Cubic MgGeFe4O8 from first principles

The starting structure is that of GeFe2O4 (Fd-3m), with half of the Ge replaced by Mg in one ordered arrangement.

How was it computed?
The geometry is from PBEsol (our DFT code, 420 eV cutoff) under symmetry constraints. Single-point runs followed with r2SCAN (VASP).

Computing times, on virtual CPUs of a shared Intel Xeon (Granite Rapids) server
Method | k-points | One run
PBEsol (our DFT code) | 7×7×7 | 2.2 min on 1 CPU
r2SCAN (VASP) | 7×7×7 | not given
HSE06 (VASP) | 4×4×4 | not given
One run is the wall time to compute the 14-atom cell from scratch, at fixed geometry with those k-points, plus any analysis of its bands, orbitals and charges, which differs between methods.

The density of states is a broadened average over interpolated bands, and can be 20% or more from the value at the Fermi level itself. The spins were started parallel.

Where are the atoms?
{"space_group": "F-43m (No. 216)", "abc_angstrom": [8.398, 8.398, 8.398], "angles": [90, 90, 90], "sites": [["O", "16e", 0.1167, 0.1167, 0.6167], ["O", "16e", 0.1241, 0.1241, 0.1241], ["Mg", "4d", 0.25, 0.25, 0.75], ["Fe", "16e", 0.122, 0.122, 0.378], ["Ge", "4a", 0, 0, 0]]}

What does the calculation predict?
Property | Method and value
Formation energy (eV/atom) | PBEsol gives −1.447
Spin moment per atom (μB) | PBEsol gives 1.29, r2SCAN gives 1.29
Volume per atom (Å³) | PBEsol gives 10.58
Density of states within 0.4 eV of E_F (states/eV per atom) | PBEsol gives 0.45, r2SCAN gives 0.39

It has no band gap in PBEsol, and the states at the Fermi level are mainly Fe d. LDA+U in the program GPAW has no result, as it didn't converge within the allowed steps.